Relaxed structures: Ga2PSb

In Ga2PSb, every P atom was replaced by N or As. Each began in the structure of Ga2PSb, and the atoms and the lattice relaxed within its symmetry.

Ga2PSb (P3m1), relaxed in PBEsol:
{"group": "P3m1", "cell": {"a": 4.072, "c": 26.913}, "sites": [["Ga", "1a", 0, 0, 0.1336], ["Ga", "1a", 0, 0, 0.3837], ["Ga", "1a", 0, 0, 0.6114], ["Ga", "1a", 0, 0, 0.8838], ["Ga", "1c", "2/3", "1/3", 0.247], ["Ga", "1c", "2/3", "1/3", 0.4974], ["Ga", "1c", "2/3", "1/3", 0.748], ["Ga", "1c", "2/3", "1/3", 0.997], ["P", "1a", 0, 0, 0.2213], ["P", "1a", 0, 0, 0.4713], ["P", "1a", 0, 0, 0.9714], ["P", "1c", "2/3", "1/3", 0.586], ["Sb", "1a", 0, 0, 0.7101], ["Sb", "1c", "2/3", "1/3", 0.0954], ["Sb", "1c", "2/3", "1/3", 0.3453], ["Sb", "1c", "2/3", "1/3", 0.8453]]}

Ga2PSb (P3m1), relaxed in HISS:
{"group": "P3m1", "cell": {"a": 4.061, "c": 26.878}, "sites": [["Ga", "1a", 0, 0, 0.1331], ["Ga", "1a", 0, 0, 0.3832], ["Ga", "1a", 0, 0, 0.6126], ["Ga", "1a", 0, 0, 0.883], ["Ga", "1c", "2/3", "1/3", 0.2474], ["Ga", "1c", "2/3", "1/3", 0.4977], ["Ga", "1c", "2/3", "1/3", 0.7481], ["Ga", "1c", "2/3", "1/3", 0.9973], ["P", "1a", 0, 0, 0.2209], ["P", "1a", 0, 0, 0.4709], ["P", "1a", 0, 0, 0.9707], ["P", "1c", "2/3", "1/3", 0.5861], ["Sb", "1a", 0, 0, 0.7108], ["Sb", "1c", "2/3", "1/3", 0.0954], ["Sb", "1c", "2/3", "1/3", 0.3455], ["Sb", "1c", "2/3", "1/3", 0.8454]]}

Ga2PSb (P3m1), relaxed in HSE06:
{"group": "P3m1", "cell": {"a": 4.091, "c": 27.047}, "sites": [["Ga", "1a", 0, 0, 0.1332], ["Ga", "1a", 0, 0, 0.3832], ["Ga", "1a", 0, 0, 0.6121], ["Ga", "1a", 0, 0, 0.8833], ["Ga", "1c", "2/3", "1/3", 0.2473], ["Ga", "1c", "2/3", "1/3", 0.4976], ["Ga", "1c", "2/3", "1/3", 0.748], ["Ga", "1c", "2/3", "1/3", 0.9973], ["P", "1a", 0, 0, 0.221], ["P", "1a", 0, 0, 0.471], ["P", "1a", 0, 0, 0.9709], ["P", "1c", "2/3", "1/3", 0.586], ["Sb", "1a", 0, 0, 0.7106], ["Sb", "1c", "2/3", "1/3", 0.0955], ["Sb", "1c", "2/3", "1/3", 0.3455], ["Sb", "1c", "2/3", "1/3", 0.8454]]}

Ga2NSb (P3m1), unstable to distortion according to a learned potential, relaxed in PBEsol:
{"group": "P3m1", "cell": {"a": 3.163, "c": 33.331}, "sites": [["Ga", "1a", 0, 0, 0.1705], ["Ga", "1a", 0, 0, 0.4265], ["Ga", "1a", 0, 0, 0.5844], ["Ga", "1a", 0, 0, 0.9114], ["Ga", "1c", "2/3", "1/3", 0.2498], ["Ga", "1c", "2/3", "1/3", 0.5058], ["Ga", "1c", "2/3", "1/3", 0.7483], ["Ga", "1c", "2/3", "1/3", 0.9913], ["N", "1a", 0, 0, 0.2303], ["N", "1a", 0, 0, 0.4873], ["N", "1a", 0, 0, 0.9705], ["N", "1c", "2/3", "1/3", 0.565], ["Sb", "1a", 0, 0, 0.6663], ["Sb", "1c", "2/3", "1/3", 0.072], ["Sb", "1c", "2/3", "1/3", 0.3316], ["Sb", "1c", "2/3", "1/3", 0.837]]}

Ga2NSb (P3m1), unstable to distortion according to a learned potential, relaxed in r2SCAN:
{"group": "P3m1", "cell": {"a": 3.149, "c": 35.365}, "sites": [["Ga", "1a", 0, 0, 0.1775], ["Ga", "1a", 0, 0, 0.4278], ["Ga", "1a", 0, 0, 0.5767], ["Ga", "1a", 0, 0, 0.9228], ["Ga", "1c", "2/3", "1/3", 0.2523], ["Ga", "1c", "2/3", "1/3", 0.5024], ["Ga", "1c", "2/3", "1/3", 0.7493], ["Ga", "1c", "2/3", "1/3", 0.9978], ["N", "1a", 0, 0, 0.2334], ["N", "1a", 0, 0, 0.4844], ["N", "1a", 0, 0, 0.9786], ["N", "1c", "2/3", "1/3", 0.5578], ["Sb", "1a", 0, 0, 0.6535], ["Sb", "1c", "2/3", "1/3", 0.0742], ["Sb", "1c", "2/3", "1/3", 0.3291], ["Sb", "1c", "2/3", "1/3", 0.8303]]}

Ga2NSb (P3m1), unstable to distortion according to a learned potential, relaxed in HISS:
{"group": "P3m1", "cell": {"a": 3.133, "c": 34.945}, "sites": [["Ga", "1a", 0, 0, 0.1767], ["Ga", "1a", 0, 0, 0.4277], ["Ga", "1a", 0, 0, 0.5771], ["Ga", "1a", 0, 0, 0.9219], ["Ga", "1c", "2/3", "1/3", 0.2519], ["Ga", "1c", "2/3", "1/3", 0.5027], ["Ga", "1c", "2/3", "1/3", 0.7497], ["Ga", "1c", "2/3", "1/3", 0.9972], ["N", "1a", 0, 0, 0.233], ["N", "1a", 0, 0, 0.4845], ["N", "1a", 0, 0, 0.978], ["N", "1c", "2/3", "1/3", 0.5583], ["Sb", "1a", 0, 0, 0.6543], ["Sb", "1c", "2/3", "1/3", 0.074], ["Sb", "1c", "2/3", "1/3", 0.329], ["Sb", "1c", "2/3", "1/3", 0.832]]}

Ga2NSb (P3m1), unstable to distortion according to a learned potential, relaxed in HSE06:
{"group": "P3m1", "cell": {"a": 3.15, "c": 34.789}, "sites": [["Ga", "1a", 0, 0, 0.1761], ["Ga", "1a", 0, 0, 0.4258], ["Ga", "1a", 0, 0, 0.5772], ["Ga", "1a", 0, 0, 0.9212], ["Ga", "1c", "2/3", "1/3", 0.2522], ["Ga", "1c", "2/3", "1/3", 0.5018], ["Ga", "1c", "2/3", "1/3", 0.7492], ["Ga", "1c", "2/3", "1/3", 0.9976], ["N", "1a", 0, 0, 0.2332], ["N", "1a", 0, 0, 0.4836], ["N", "1a", 0, 0, 0.9781], ["N", "1c", "2/3", "1/3", 0.5582], ["Sb", "1a", 0, 0, 0.6555], ["Sb", "1c", "2/3", "1/3", 0.0753], ["Sb", "1c", "2/3", "1/3", 0.3305], ["Sb", "1c", "2/3", "1/3", 0.8326]]}

Ga2AsSb (P3m1), relaxed in PBEsol:
{"group": "P3m1", "cell": {"a": 4.154, "c": 27.372}, "sites": [["As", "1a", 0, 0, 0.2204], ["As", "1a", 0, 0, 0.4705], ["As", "1a", 0, 0, 0.9703], ["As", "1c", "2/3", "1/3", 0.5885], ["Ga", "1a", 0, 0, 0.1306], ["Ga", "1a", 0, 0, 0.3807], ["Ga", "1a", 0, 0, 0.6157], ["Ga", "1a", 0, 0, 0.8806], ["Ga", "1c", "2/3", "1/3", 0.2482], ["Ga", "1c", "2/3", "1/3", 0.4981], ["Ga", "1c", "2/3", "1/3", 0.7485], ["Ga", "1c", "2/3", "1/3", 0.9981], ["Sb", "1a", 0, 0, 0.7129], ["Sb", "1c", "2/3", "1/3", 0.0949], ["Sb", "1c", "2/3", "1/3", 0.345], ["Sb", "1c", "2/3", "1/3", 0.8447]]}

Ga2AsSb (P3m1), relaxed in r2SCAN:
{"group": "P3m1", "cell": {"a": 4.164, "c": 27.477}, "sites": [["As", "1a", 0, 0, 0.2202], ["As", "1a", 0, 0, 0.4702], ["As", "1a", 0, 0, 0.9702], ["As", "1c", "2/3", "1/3", 0.5884], ["Ga", "1a", 0, 0, 0.1305], ["Ga", "1a", 0, 0, 0.3805], ["Ga", "1a", 0, 0, 0.6162], ["Ga", "1a", 0, 0, 0.8806], ["Ga", "1c", "2/3", "1/3", 0.2482], ["Ga", "1c", "2/3", "1/3", 0.4982], ["Ga", "1c", "2/3", "1/3", 0.7487], ["Ga", "1c", "2/3", "1/3", 0.9982], ["Sb", "1a", 0, 0, 0.7133], ["Sb", "1c", "2/3", "1/3", 0.095], ["Sb", "1c", "2/3", "1/3", 0.345], ["Sb", "1c", "2/3", "1/3", 0.8448]]}

Ga2AsSb (P3m1), relaxed in HISS:
{"group": "P3m1", "cell": {"a": 4.14, "c": 27.321}, "sites": [["As", "1a", 0, 0, 0.2201], ["As", "1a", 0, 0, 0.4701], ["As", "1a", 0, 0, 0.97], ["As", "1c", "2/3", "1/3", 0.5885], ["Ga", "1a", 0, 0, 0.1303], ["Ga", "1a", 0, 0, 0.3803], ["Ga", "1a", 0, 0, 0.6167], ["Ga", "1a", 0, 0, 0.8802], ["Ga", "1c", "2/3", "1/3", 0.2482], ["Ga", "1c", "2/3", "1/3", 0.4984], ["Ga", "1c", "2/3", "1/3", 0.7487], ["Ga", "1c", "2/3", "1/3", 0.9982], ["Sb", "1a", 0, 0, 0.7135], ["Sb", "1c", "2/3", "1/3", 0.0949], ["Sb", "1c", "2/3", "1/3", 0.345], ["Sb", "1c", "2/3", "1/3", 0.8449]]}

Ga2AsSb (P3m1), relaxed in HSE06:
{"group": "P3m1", "cell": {"a": 4.172, "c": 27.511}, "sites": [["As", "1a", 0, 0, 0.2202], ["As", "1a", 0, 0, 0.4701], ["As", "1a", 0, 0, 0.9702], ["As", "1c", "2/3", "1/3", 0.5885], ["Ga", "1a", 0, 0, 0.1304], ["Ga", "1a", 0, 0, 0.3803], ["Ga", "1a", 0, 0, 0.6165], ["Ga", "1a", 0, 0, 0.8804], ["Ga", "1c", "2/3", "1/3", 0.2481], ["Ga", "1c", "2/3", "1/3", 0.4982], ["Ga", "1c", "2/3", "1/3", 0.7487], ["Ga", "1c", "2/3", "1/3", 0.9982], ["Sb", "1a", 0, 0, 0.7135], ["Sb", "1c", "2/3", "1/3", 0.0949], ["Sb", "1c", "2/3", "1/3", 0.3449], ["Sb", "1c", "2/3", "1/3", 0.8449]]}

Ga2AsSb (P3m1), held on the lattice of Ga2PSb, relaxed in PBEsol:
{"group": "P3m1", "cell": {"a": 4.072, "c": 26.913}, "sites": [["As", "1a", 0, 0, 0.2206], ["As", "1a", 0, 0, 0.4707], ["As", "1a", 0, 0, 0.9706], ["As", "1c", "2/3", "1/3", 0.5885], ["Ga", "1a", 0, 0, 0.1309], ["Ga", "1a", 0, 0, 0.381], ["Ga", "1a", 0, 0, 0.6155], ["Ga", "1a", 0, 0, 0.8809], ["Ga", "1c", "2/3", "1/3", 0.2482], ["Ga", "1c", "2/3", "1/3", 0.4981], ["Ga", "1c", "2/3", "1/3", 0.7486], ["Ga", "1c", "2/3", "1/3", 0.9981], ["Sb", "1a", 0, 0, 0.7124], ["Sb", "1c", "2/3", "1/3", 0.0947], ["Sb", "1c", "2/3", "1/3", 0.3447], ["Sb", "1c", "2/3", "1/3", 0.8444]]}

Ga2AsSb (P3m1), held on the lattice of Ga2PSb, relaxed in r2SCAN:
{"group": "P3m1", "cell": {"a": 4.086, "c": 27.015}, "sites": [["As", "1a", 0, 0, 0.2204], ["As", "1a", 0, 0, 0.4704], ["As", "1a", 0, 0, 0.9704], ["As", "1c", "2/3", "1/3", 0.5884], ["Ga", "1a", 0, 0, 0.1307], ["Ga", "1a", 0, 0, 0.3807], ["Ga", "1a", 0, 0, 0.6161], ["Ga", "1a", 0, 0, 0.8808], ["Ga", "1c", "2/3", "1/3", 0.2481], ["Ga", "1c", "2/3", "1/3", 0.4982], ["Ga", "1c", "2/3", "1/3", 0.7488], ["Ga", "1c", "2/3", "1/3", 0.9982], ["Sb", "1a", 0, 0, 0.7129], ["Sb", "1c", "2/3", "1/3", 0.0947], ["Sb", "1c", "2/3", "1/3", 0.3447], ["Sb", "1c", "2/3", "1/3", 0.8446]]}

Ga2AsSb (P3m1), held on the lattice of Ga2PSb, relaxed in HISS:
{"group": "P3m1", "cell": {"a": 4.061, "c": 26.875}, "sites": [["As", "1a", 0, 0, 0.2203], ["As", "1a", 0, 0, 0.4703], ["As", "1a", 0, 0, 0.9702], ["As", "1c", "2/3", "1/3", 0.5886], ["Ga", "1a", 0, 0, 0.1306], ["Ga", "1a", 0, 0, 0.3806], ["Ga", "1a", 0, 0, 0.6165], ["Ga", "1a", 0, 0, 0.8805], ["Ga", "1c", "2/3", "1/3", 0.2482], ["Ga", "1c", "2/3", "1/3", 0.4984], ["Ga", "1c", "2/3", "1/3", 0.7488], ["Ga", "1c", "2/3", "1/3", 0.9981], ["Sb", "1a", 0, 0, 0.7131], ["Sb", "1c", "2/3", "1/3", 0.0946], ["Sb", "1c", "2/3", "1/3", 0.3447], ["Sb", "1c", "2/3", "1/3", 0.8446]]}

Ga2AsSb (P3m1), held on the lattice of Ga2PSb, relaxed in HSE06:
{"group": "P3m1", "cell": {"a": 4.091, "c": 27.046}, "sites": [["As", "1a", 0, 0, 0.2203], ["As", "1a", 0, 0, 0.4704], ["As", "1a", 0, 0, 0.9703], ["As", "1c", "2/3", "1/3", 0.5886], ["Ga", "1a", 0, 0, 0.1306], ["Ga", "1a", 0, 0, 0.3806], ["Ga", "1a", 0, 0, 0.6164], ["Ga", "1a", 0, 0, 0.8805], ["Ga", "1c", "2/3", "1/3", 0.2481], ["Ga", "1c", "2/3", "1/3", 0.4983], ["Ga", "1c", "2/3", "1/3", 0.7487], ["Ga", "1c", "2/3", "1/3", 0.9981], ["Sb", "1a", 0, 0, 0.7131], ["Sb", "1c", "2/3", "1/3", 0.0947], ["Sb", "1c", "2/3", "1/3", 0.3447], ["Sb", "1c", "2/3", "1/3", 0.8446]]}
